Computed properties of Na2Pd3Se4 (Fmmm)

Na2Pd3Se4 was derived from Cs2Pd3Se4 (Fmmm) by replacing Cs by Na.

Our DFT code relaxed the cell in HSE06, with our DFT code's soft PAW datasets, plane waves to 420 eV, Gaussian smearing of 0.02 eV. A copy was also relaxed with r2SCAN (our DFT code), r2SCAN+D3(BJ) (our DFT code) and rMS-RPBEl (VASP).

Computing times, on virtual CPUs of a shared AMD EPYC server
Method | k-points | One run
HSE06 (our DFT code) | 5×5×5 | 56 s on 4 CPUs
r2SCAN (our DFT code) | 5×5×5 | 72 s on 1 CPU
r2SCAN+D3(BJ) (our DFT code) | 5×5×5 | 34 s on 1 CPU
rMS-RPBEl (VASP) | 5×5×5 | not given
HISS (our DFT code) | 3×3×3 | 72 s on 1 CPU
One run is the wall time to compute the 9-atom cell from scratch, at fixed geometry with those k-points, plus any analysis of its bands, orbitals and charges, which differs between methods. Semilocal runs correct the energies, forces and stresses of HISS (our DFT code) for a coarse k-mesh, and a single run's time leaves them out.

rMS-RPBEl is a regularised meta-GGA “made simple”, meant for molecules on metals. rMS-RPBEl typically makes a semiconductor's gap 0.8 eV too narrow.

Property | HSE06 | r2SCAN | r2SCAN+D3(BJ) | rMS-RPBEl
Band gap (eV) | 0.97 | 0.28 | 0.13 | 0.56
Formation energy (eV/atom) | −0.745 | −0.662 | −0.645 | −0.581
Volume per atom (Å³) | 23.33 | 22.98 | 22.06 | 24.22
Harmonic-mean electron mass (m_e) | n/a | n/a | n/a | 0.449
Harmonic-mean hole mass (m_e) | n/a | n/a | n/a | 0.61
Highest TO phonon at Γ (cm⁻¹) | 264 | 260 | n/a | n/a

In HSE06 the gap is indirect. The hybrid HISS in our DFT code disagrees on the band gap, giving 1.33 eV. The machine-learned potential SevenNet-l3i5 has no result, as it relaxes the crystal to another structure.

At 0 K, HSE06 finds it unstable, with imaginary vibration at the zone centre (down to 45i cm⁻¹).

{"space_group": "Fmmm (No. 69)", "abc_angstrom": [5.998, 11.44, 12.241], "angles": [90, 90, 90], "sites": [["Se", "16m", 0, 0.158, 0.1342], ["Pd", "4a", 0, 0, 0], ["Pd", "8e", 0.25, 0.25, 0], ["Na", "8i", 0, 0, 0.3512]]}